Orthorhombic Ba2Co2RhAuB4 from first principles

This crystal was built from BaIrRhB2 (I-4m2) by replacing 50% of the Rh by Co in an ordered pattern, then replacing Co by Au, then replacing Ir by Co.

The geometry is from r2SCAN (500 eV cutoff) under symmetry constraints. Values from PBEsol and the machine-learned potential PET-OMat-S follow a separate relaxation.

Computing times, on virtual CPUs of a shared AMD EPYC server
Method | k-points | One run
r2SCAN | 6×6×6 | 2.2 min on 1 CPU
PBEsol | 6×6×6 | 74 s on 1 CPU
r2SCAN (second run) | 6×6×6 | 77 s on 1 CPU
PET-OMat-S | n/a | under 1 s on 1 CPU
One run is the wall time to compute the 10-atom cell from scratch, at fixed geometry with those k-points, plus any analysis of its bands, orbitals and charges, which differs between methods.

The properties listed below are for a state with no moment on Co. The density of states is a broadened average over interpolated bands, and can be 20% or more from the value at the Fermi level itself.

The crystal is orthorhombic (C222). Its primitive cell in JSON:
{"lattice_angstrom": [[-3.7377, 3.7377, 0.0], [-3.7393, -3.7393, 0.0], [1.8696, 1.8696, 5.903]], "species": ["B", "B", "B", "B", "Au", "Rh", "Ba", "Ba", "Co", "Co"], "fractional": [[0.0125, 0.3398, 0.6549], [0.4875, 0.8152, 0.6549], [0.4875, 0.1848, 0.3451], [0.0125, 0.6602, 0.3451], [0.75, 0.0, 0.5], [0.25, 0.5, 0.5], [0.0006, 0.0, 0.0], [0.4994, 0.5, 0.0], [0.75, 0.5, 0.5], [0.25, 0.0, 0.5]]}

Property | r2SCAN | PBEsol | PET-OMat-S
Formation energy (eV/atom) | −0.160 | −0.175 | −0.134
Volume per atom (Å³) | 16.50 | 15.98 | 16.85
Bulk modulus (GPa) | n/a | 98 | 88
Density of states at E_F (states/eV per atom) | 0.40 | 0.43 | n/a
Shear modulus (GPa) | n/a | 56 | 54
Debye temperature from elasticity (K) | n/a | 355 | 353
Highest phonon at Γ (cm⁻¹) | 715 | 712 | 709

It has no band gap in r2SCAN, and the states at the Fermi level are mainly B p and Co d.

At 0 K, r2SCAN finds no imaginary vibration at the zone centre.